Ru5Pt (Cmmm)

This crystal was built from Ir5Pt (Cmmm) by replacing Ir by Ru.

The DFT code relaxed the cell in r2SCAN, with the DFT code's soft PAW datasets, plane waves to 500 eV, Gaussian smearing of 0.1 eV. A copy was also relaxed with the hybrid HSE06, PBEsol and the machine-learned potential MACE-MPA-0.

Computing times, on virtual CPUs of a shared Intel Xeon server
Method | k-points | One run
r2SCAN | 10×10×9 | 1.9 min on 1 CPU
PBEsol | 10×10×9 | 83 s on 1 CPU
r2SCAN+rVV10 | 10×10×9 | 74 s on 1 CPU
HSE06 | 8×8×7 | 58 s on 6 CPUs
MACE-MPA-0 | n/a | under 1 s on 1 CPU
PBEsol+DMFT (w2dynamics) | 10×10×10 | not given
One run is the wall time to compute the 6-atom cell from scratch, at fixed geometry with those k-points, plus any analysis of its bands, orbitals and charges, which differs between methods. DMFT's k-points and times are for primitive cells, which can have fewer atoms, and one run covers its bands and all the iterations of its loop.

HSE06 tends to make a metal's bands too wide and its moments too large, so a GGA is often nearer to measurement. The density of states is a broadened average over interpolated bands, and can be 20% or more from the value at the Fermi level itself.

The crystal is orthorhombic (Cmmm). Its primitive cell in extended XYZ format, in Å:
6
Lattice="4.8163 3.604 0 -6.0154 0.0068 0 0 0 3.8128" pbc="T T T"
Ru 0 0 0
Ru 1.233 2.414 0
Ru -2.433 1.197 0
Ru 2.965 2.989 1.906
Ru -4.164 0.622 1.906
Pt -0.6 1.805 1.906

At 0 K, r2SCAN finds no imaginary vibration at the zone centre. In r2SCAN it is unstable against its elements.

Property | r2SCAN | HSE06 | PBEsol | MACE-MPA-0
Formation energy (eV/atom) | 0.056 | 0.078 | 0.052 | 0.063
Volume per atom (Å³) | 13.80 | 13.53 | 13.61 | 14.23
Bulk modulus (GPa) | n/a | n/a | 335 | 313
Density of states at E_F (states/eV per atom) | 0.94 | 0.76 | 0.97 | n/a
Shear modulus (GPa) | n/a | n/a | 210 | 195
Debye temperature from elasticity (K) | n/a | n/a | 531 | 515
Highest phonon at Γ (cm⁻¹) | 240 | 243 | 247 | 189

It has no band gap in r2SCAN, and the states at the Fermi level are mainly Ru d. It has none in HSE06 either. Dynamical mean-field theory (PBEsol+DMFT in w2dynamics; U = 4.7 eV and J = 0.62 eV on Ru d) describes the paramagnet at 600 K. Such results depend on U and J. The paramagnet is a Fermi liquid. It has a mass enhancement of 1.2 and no large unscreened d moment.